Computed properties of Mn6Pd5Ni (Immm)

This crystal was derived from Fe6Pt5Ni (Immm) by replacing Pt by Pd, then replacing Fe by Mn.

The geometry is from r2SCAN (our DFT code, 500 eV cutoff) under symmetry constraints. Values from PBEsol (our DFT code) and the machine-learned potential PET-OMat-S follow a separate relaxation.

Computing times, on virtual CPUs of a shared AMD EPYC server
Method | k-points | One run
r2SCAN (our DFT code) | 9×9×9 | 2.7 min on 4 CPUs
r2SCAN (VASP) | 9×9×9 | not given
PBEsol (our DFT code) | 9×9×9 | 2.6 min on 2 CPUs
PET-OMat-S | n/a | under 1 s on 1 CPU
PBEsol+DMFT (w2dynamics) | 8×8×8 | not given
One run is the wall time to compute the 12-atom cell from scratch, at fixed geometry with those k-points, plus any analysis of its bands, orbitals and charges, which differs between methods. DMFT's k-points and times are for primitive cells, which can have fewer atoms, and one run covers its bands and all the iterations of its loop.

The cell's proportions changed by 23% as it relaxed. The formation energy's elemental references include antiferromagnetic fcc Mn. Bulk Mn6Pd5Ni was computed with parallel spins. At its relaxed geometry under PBEsol, the lower of two antiparallel starts ends about 70 meV per magnetic atom lower, so the moment, gap and stability given are not the ground state's.

The crystal is orthorhombic (Immm). Its primitive cell in fractional coordinates:
a, b, c = 4.251, 7.456, 7.456 Å; α, β, γ = 62.66°, 73.44°, 106.56°
Mn 0.2392 0.2392 0.7608
Mn 0.7608 0.7608 0.2392
Mn 0.2556 0.5923 0.0811
Mn 0.7444 0.4077 0.9189
Mn 0.7444 0.0811 0.5923
Mn 0.2556 0.9189 0.4077
Ni 0.5 0 0
Pd 0 0.5 0.5
Pd 0 0.1682 0.1682
Pd 0 0.8318 0.8318
Pd 0.5 0.3345 0.3345
Pd 0.5 0.6655 0.6655

Formation energy (eV/atom): r2SCAN gives −0.431, PBEsol gives −0.033, PET-OMat-S gives −0.166
Spin moment per atom (μB): r2SCAN gives 2.31, PBEsol gives 2.19
Volume per atom (Å³): r2SCAN gives 14.63, PBEsol gives 14.01, PET-OMat-S gives 14.71
Bulk modulus (GPa): PET-OMat-S gives 117

It has no band gap in r2SCAN. Dynamical mean-field theory (PBEsol+DMFT in w2dynamics; U = 6 eV and J = 0.76 eV on Mn d; U = 8.5 eV and J = 0.93 eV on Ni d; U = 5.1 eV and J = 0.7 eV on Pd d) describes the paramagnet at 600 K. Such results depend on U and J. The paramagnet is a bad metal with frozen moments, and no quasiparticles at the Fermi level. It has unscreened d moments of up to 3.9 μB.

At 0 K, PET-OMat-S finds no imaginary vibration in a supercell of 24 atoms.